Crystal record: Sr2NiPdS4 (C2/m)

Sr2NiPdS4 was derived from SrPdSe2 (Cmcm) by replacing 50% of the Pd by Ni in an ordered pattern, then replacing Se by S.

How was it computed?
We optimised the atoms and lattice with plane-wave r2SCAN in VASP, keeping the symmetry. We then ran G0W0@r2SCAN (VASP) on the result. For comparison we relaxed it with PBEsol (VASP).

Computing times, on virtual CPUs of a shared AMD EPYC server
Method | k-points | One run
r2SCAN (VASP) | 6×6×7 | 3.6 min on 8 CPUs
PBEsol (VASP) | 6×6×7 | 3.3 min on 2 CPUs
HSE06 (VASP) | 4×4×4 | 17 min on 16 CPUs
G0W0@r2SCAN (VASP) | 3×3×3 | 33 min on 16 CPUs
evGW@r2SCAN (VASP) | 3×3×3 | 51 min on 16 CPUs
One run is the wall time to compute the 8-atom cell from scratch, at fixed geometry with those k-points, plus any analysis of its bands, orbitals and charges, which differs between methods.

The G0W0@r2SCAN gap is rough, as its basis and k-mesh aren't fully converged. The properties listed below are for a state with no moment on Ni. The formation energy's elemental references include the S8 molecule.

Where are the atoms?
The crystal is monoclinic (C2/m). Its primitive cell in POSCAR format:
Sr2NiPdS4
1.0
3.315 -5.0269 0.0625
-3.315 -5.0269 0.0625
0 0.0679 -5.4185
S Sr Ni Pd
4 2 1 1
Direct
0.1366 0.6651 0.2621
0.8634 0.3349 0.7379
0.3349 0.8634 0.7379
0.6651 0.1366 0.2621
0.6484 0.6484 0.2504
0.3516 0.3516 0.7496
0 0 0.5
0 0 0

Sr has 8 S at 2.98 to 3.31 Å.

What does the calculation predict?
Property | r2SCAN | G0W0@r2SCAN | PBEsol
Band gap (eV) | 0.28 | 0.72 | 0.09
Formation energy (eV/atom) | −1.380 | n/a | −1.222
Volume per atom (Å³) | 22.57 | n/a | 21.73

evGW@r2SCAN tends to overestimate gaps. The self-consistent evGW@r2SCAN in the program VASP gives a band gap of 1.05 eV. The hybrid HSE06 in the program VASP disagrees on the band gap, giving 1.62 eV.

What is known of its stability?
At 0 K, the machine-learned potential PET-OMat-S finds almost no stiffness against one strain.